Relaxed structures: CaZn2AlSi

Films of CaZn2AlSi were cut with (010) or (100) faces. Each has the bulk's composition, and bare surfaces. Indices refer to the conventional cell of the ordered crystal (Imm2). On the tetragonal axes of the simpler crystal in which Al and Zn aren't told apart, (010) is of the type {100} and (100) is of the type {100}. The in-plane lattice was held at the bulk's, and all atoms relaxed.

CaZn2AlSi (Imm2), relaxed in PBEsol:
{"group": "Imm2", "cell": {"a": 4.006, "b": 4.105, "c": 10.873}, "sites": [["Al", "2b", 0, 0.5, 0.7511], ["Ca", "2a", 0, 0, 0.9997], ["Si", "2a", 0, 0, 0.3951], ["Zn", "2a", 0, 0, 0.6144], ["Zn", "2b", 0, 0.5, 0.2565]]}

The (010) surface of CaZn2AlSi (Imm2), 12.3 Å film, relaxed in r2SCAN:
30
Lattice="10.9138 0 0 0 4.0394 0 0 0 23.2616" pbc="T T F"
Al 2.644 0 6.406
Si 1.236 2.02 6.376
Zn 9.713 2.02 6.38
Ca 5.441 2.02 6.483
Zn 8.207 0 6.564
Zn 4.187 0 8.431
Ca 0.01 0 8.483
Si 6.607 0 8.497
Zn 2.596 2.02 8.523
Al 8.179 2.02 8.512
Al 2.7 0 10.561
Zn 8.109 0 10.599
Si 1.14 2.02 10.6
Ca 5.427 2.02 10.58
Zn 9.65 2.02 10.62
Zn 4.193 0 12.642
Si 6.597 0 12.662
Ca 10.883 0 12.682
Zn 2.652 2.02 12.662
Al 8.157 2.02 12.7
Al 2.722 0 14.75
Zn 8.053 0 14.738
Si 1.15 2.02 14.765
Ca 5.467 2.02 14.779
Zn 9.643 2.02 14.83
Zn 2.75 2.02 16.698
Ca 10.898 0 16.778
Zn 4.256 0 16.881
Si 6.693 0 16.886
Al 8.101 2.02 16.855

The (010) surface of CaZn2AlSi (Imm2), 12.3 Å film, relaxed in PBEsol:
30
Lattice="10.8726 0 0 0 4.0064 0 0 0 23.2616" pbc="T T F"
Al 2.651 0 6.433
Si 1.221 2.003 6.403
Zn 9.672 2.003 6.403
Ca 5.435 2.003 6.529
Zn 8.163 0 6.585
Ca 0.016 0 8.502
Zn 4.172 0 8.461
Si 6.574 0 8.526
Zn 2.577 2.003 8.538
Al 8.157 2.003 8.531
Al 2.694 0 10.569
Zn 8.068 0 10.609
Si 1.125 2.003 10.604
Ca 5.416 2.003 10.59
Zn 9.616 2.003 10.626
Zn 4.179 0 12.636
Si 6.561 0 12.658
Ca 10.852 0 12.672
Zn 2.632 2.003 12.653
Al 8.13 2.003 12.693
Al 2.721 0 14.731
Zn 8.014 0 14.724
Si 1.138 2.003 14.735
Ca 5.452 2.003 14.759
Zn 9.608 2.003 14.801
Ca 10.871 0 16.732
Zn 2.727 2.003 16.677
Al 8.088 2.003 16.828
Zn 4.236 0 16.859
Si 6.658 0 16.859

The (100) surface of CaZn2AlSi (Imm2), 12.0 Å film, relaxed in r2SCAN:
30
Lattice="4.1373 0 0 0 10.9138 0 0 0 23.0162" pbc="T T F"
Si 2.069 1.263 6.314
Ca 2.069 5.421 6.436
Al 0 8.137 6.378
Zn 2.069 9.737 6.393
Zn 0 2.542 6.478
Al 2.069 2.639 8.422
Zn 0 4.218 8.355
Si 0 6.645 8.415
Zn 2.069 8.162 8.43
Ca 0 10.895 8.434
Zn 0 2.683 10.445
Si 2.069 1.156 10.509
Ca 2.069 5.439 10.467
Al 0 8.156 10.504
Zn 2.069 9.665 10.507
Al 2.069 2.7 12.512
Zn 0 4.208 12.509
Si 0 6.613 12.507
Ca 0 10.896 12.549
Zn 2.069 8.14 12.572
Si 2.069 1.188 14.601
Zn 0 2.705 14.586
Ca 2.069 5.438 14.582
Al 0 8.096 14.594
Zn 2.069 9.675 14.662
Zn 2.069 7.999 16.538
Al 2.069 2.68 16.638
Zn 0 4.28 16.624
Ca 0 10.878 16.58
Si 0 6.72 16.702

The (100) surface of CaZn2AlSi (Imm2), 12.0 Å film, relaxed in PBEsol:
30
Lattice="4.1047 0 0 0 10.8726 0 0 0 23.0162" pbc="T T F"
Si 2.052 1.253 6.33
Al 0 8.102 6.395
Zn 2.052 9.7 6.425
Zn 0 2.539 6.508
Ca 2.052 5.407 6.487
Al 2.052 2.631 8.441
Zn 0 4.202 8.387
Si 0 6.612 8.437
Zn 2.052 8.129 8.452
Ca 0 10.859 8.457
Si 2.052 1.143 10.515
Zn 0 2.665 10.456
Ca 2.052 5.427 10.474
Al 0 8.129 10.509
Zn 2.052 9.632 10.513
Al 2.052 2.692 12.507
Zn 0 4.195 12.503
Si 0 6.579 12.501
Ca 0 10.863 12.542
Zn 2.052 8.102 12.561
Si 2.052 1.176 14.579
Zn 0 2.693 14.564
Ca 2.052 5.423 14.559
Al 0 8.067 14.575
Zn 2.052 9.639 14.629
Zn 2.052 7.975 16.508
Ca 0 10.843 16.53
Al 2.052 2.666 16.621
Zn 0 4.264 16.591
Si 0 6.69 16.686
